Relaxed structures: MgZnSe2

A uniaxial stress strained MgZnSe2 along [001]. Positive strain is tensile. Indices refer to the conventional cell of the ordered crystal (Cm). On the hexagonal axes of the simpler crystal in which Mg and Zn aren't told apart, [001] is of the type <10-10>. The atoms and the rest of the lattice relaxed, so that the only stress is the imposed one.

MgZnSe2 (Cm), -2.4% uniaxial strain along [001], relaxed in PBEsol (VASP):
{"group": "Cm", "cell": {"a": 15.079, "b": 4.129, "c": 6.938, "beta": 116.99}, "sites": [["Mg", "2a", 0.2515, 0.5, 0.4202], ["Mg", "2a", 0.4943, 0.5, 0.3265], ["Se", "2a", 0.0617, 0, 0.739], ["Se", "2a", 0.0619, 0.5, 0.2278], ["Se", "2a", 0.3044, 0.5, 0.1211], ["Se", "2a", 0.3185, 0, 0.6574], ["Zn", "2a", 0.002, 0.5, 0.8391], ["Zn", "2a", 0.2451, 0, 0.9082]]}

MgZnSe2 (Cm), -1.2% uniaxial strain along [001], relaxed in PBEsol (VASP):
{"group": "Cm", "cell": {"a": 15.089, "b": 4.107, "c": 7.024, "beta": 117.38}, "sites": [["Mg", "2a", 0.252, 0.5, 0.4203], ["Mg", "2a", 0.4953, 0.5, 0.3269], ["Se", "2a", 0.0611, 0, 0.7364], ["Se", "2a", 0.0619, 0.5, 0.2242], ["Se", "2a", 0.3046, 0.5, 0.1238], ["Se", "2a", 0.3177, 0, 0.6599], ["Zn", "2a", 0.0016, 0.5, 0.8384], ["Zn", "2a", 0.2452, 0, 0.9094]]}

MgZnSe2 (Cm), +1.2% uniaxial strain along [001], relaxed in PBEsol (VASP):
{"group": "Cm", "cell": {"a": 15.101, "b": 4.067, "c": 7.194, "beta": 118.18}, "sites": [["Mg", "2a", 0.2532, 0.5, 0.4207], ["Mg", "2a", 0.4973, 0.5, 0.328], ["Se", "2a", 0.0599, 0, 0.7317], ["Se", "2a", 0.0618, 0.5, 0.2175], ["Se", "2a", 0.305, 0.5, 0.1286], ["Se", "2a", 0.3159, 0, 0.664], ["Zn", "2a", 0.0008, 0.5, 0.8371], ["Zn", "2a", 0.2455, 0, 0.9117]]}

MgZnSe2 (Cm), +2.4% uniaxial strain along [001], relaxed in PBEsol (VASP):
{"group": "Cm", "cell": {"a": 15.103, "b": 4.049, "c": 7.28, "beta": 118.58}, "sites": [["Mg", "2a", 0.0017, 0, 0.6715], ["Mg", "2a", 0.2462, 0, 0.5789], ["Se", "2a", 0.185, 0.5, 0.3342], ["Se", "2a", 0.1949, 0, 0.8693], ["Se", "2a", 0.4383, 0, 0.7855], ["Se", "2a", 0.4407, 0.5, 0.2705], ["Zn", "2a", 0.2543, 0.5, 0.0872], ["Zn", "2a", 0.4994, 0, 0.1634]]}

MgZnSe2 (Cm), +2.4% uniaxial strain along [001], other dimensions held, relaxed in PBEsol (VASP):
{"group": "Cm", "cell": {"a": 15.175, "b": 4.086, "c": 7.28, "beta": 118.35}, "sites": [["Mg", "2a", 0.0022, 0, 0.6718], ["Mg", "2a", 0.2466, 0, 0.5792], ["Se", "2a", 0.1846, 0.5, 0.3355], ["Se", "2a", 0.195, 0, 0.8707], ["Se", "2a", 0.4385, 0, 0.7841], ["Se", "2a", 0.4403, 0.5, 0.2689], ["Zn", "2a", 0.2542, 0.5, 0.0876], ["Zn", "2a", 0.4992, 0, 0.1629]]}
